Relaxed structures: HgSe

In HgSe, one Hg atom in 12 was replaced by Cu or Bi. All runs used one cell of 24 atoms, in which the atoms and the lattice relaxed.

HgSe (P3221), relaxed in r2SCAN:
{"group": "P3_221", "cell": {"a": 4.418, "c": 9.907}, "sites": [["Hg", "3a", 0, 0.2753, "1/3"], ["Se", "3b", 0, 0.5085, "5/6"]]}

Cu substituting for Hg in HgSe (P3221), 1 in 12, relaxed in r2SCAN:
24
Lattice="4.4421 -7.2765 0.1808 4.4421 7.2765 -0.1808 0 -0.2359 9.8759" pbc="T T T"
Se 4.413 3.578 1.514
Se 2.213 -0.039 1.646
Se 6.723 -0.039 1.646
Se 4.413 -3.656 1.778
Hg 5.908 4.679 3.217
Hg 3.808 0.994 3.287
Hg 6.079 -2.712 3.384
Hg 3.884 -6.39 3.53
Se 5.526 1.761 4.947
Se 7.747 -1.898 5.054
Se 1.1 1.614 5.076
Se 3.064 -1.742 5.157
Hg 3.592 3.463 6.546
Hg 3.592 -3.778 6.622
Cu 1.665 -0.157 6.584
Hg 5.762 -0.157 6.584
Se 3.064 1.427 8.011
Se 1.1 -1.928 8.092
Se 7.747 1.584 8.114
Se 5.526 -2.076 8.221
Hg 3.884 6.076 9.637
Hg 6.079 2.397 9.784
Hg 3.808 -1.309 9.881
Hg 5.908 -4.993 9.951

Cu substituting for Hg in HgSe (P3221), 1 in 12, relaxed in PBEsol:
24
Lattice="4.2317 -7.225 0.0731 4.2317 7.225 -0.0731 0 -0.0944 9.622" pbc="T T T"
Se 4.045 3.596 1.518
Se 1.969 -0.016 1.604
Se 6.232 -0.016 1.604
Se 4.045 -3.627 1.69
Hg 3.514 1.214 3.215
Hg 5.566 4.821 3.169
Hg 3.603 -6.164 3.339
Hg 5.657 -2.481 3.253
Se 5.367 1.906 4.814
Se 7.441 -1.731 4.865
Se 1.159 1.705 4.944
Se 3.062 -1.62 4.95
Hg 3.574 -3.679 6.394
Cu 1.774 -0.063 6.415
Hg 5.61 -0.063 6.415
Hg 3.574 3.553 6.435
Se 1.159 -1.831 7.886
Se 3.062 1.494 7.879
Se 5.367 -2.031 8.015
Se 7.441 1.605 7.964
Hg 3.603 6.038 9.491
Hg 3.514 -1.34 9.614
Hg 5.657 2.355 9.576
Hg 5.566 -4.947 9.66

Bi substituting for Hg in HgSe (P3221), 1 in 12, relaxed in r2SCAN:
24
Lattice="4.4291 -7.2932 0.2591 4.4291 7.2932 -0.2591 0 -0.3311 10.1799" pbc="T T T"
Hg 3.808 6.123 -0.147
Hg 6.341 2.652 0.097
Se 4.384 -3.606 1.737
Se 2.203 -0.055 1.697
Se 6.642 -0.055 1.697
Se 4.384 3.495 1.656
Hg 6.341 -2.763 3.296
Hg 5.904 4.633 3.302
Hg 3.778 0.978 3.37
Hg 3.808 -6.234 3.541
Se 5.506 -5.316 5.118
Se 5.459 1.691 5.11
Se 3.101 -1.841 5.321
Se 7.78 -1.851 5.354
Hg 3.663 3.421 6.683
Bi 1.134 -0.221 6.787
Hg 5.728 -0.221 6.787
Hg 3.663 -3.862 6.89
Se 7.78 1.409 8.219
Se 3.101 1.4 8.253
Se 5.459 -2.133 8.463
Se 5.506 4.875 8.455
Hg 3.778 -1.419 10.204
Hg 5.904 -5.075 10.272

Bi substituting for Hg in HgSe (P3221), 1 in 12, relaxed in PBEsol:
24
Lattice="4.2085 -7.2098 0.1544 4.2085 7.2098 -0.1544 0 -0.1898 9.9381" pbc="T T T"
Hg 3.526 5.982 -0.092
Hg 3.544 -1.231 0.03
Hg 1.404 2.37 -0.023
Hg 5.707 2.427 0.031
Se 3.965 -3.606 1.648
Se 1.974 -0.032 1.656
Se 6.154 -0.032 1.656
Se 3.965 3.542 1.665
Hg 5.707 -2.491 3.281
Hg 1.404 -2.433 3.335
Hg 3.544 1.168 3.283
Hg 3.526 -6.045 3.405
Se 5.349 -5.127 4.904
Se 3.283 5.507 4.945
Se 5.33 1.831 4.985
Se 3.147 -1.709 5.089
Bi 1.223 -0.127 6.625
Hg 5.579 -0.127 6.625
Hg 3.573 3.485 6.557
Hg 3.573 -3.738 6.694
Se 3.147 1.455 8.162
Se 3.283 -5.761 8.305
Se 5.33 -2.084 8.266
Se 5.349 4.874 8.347
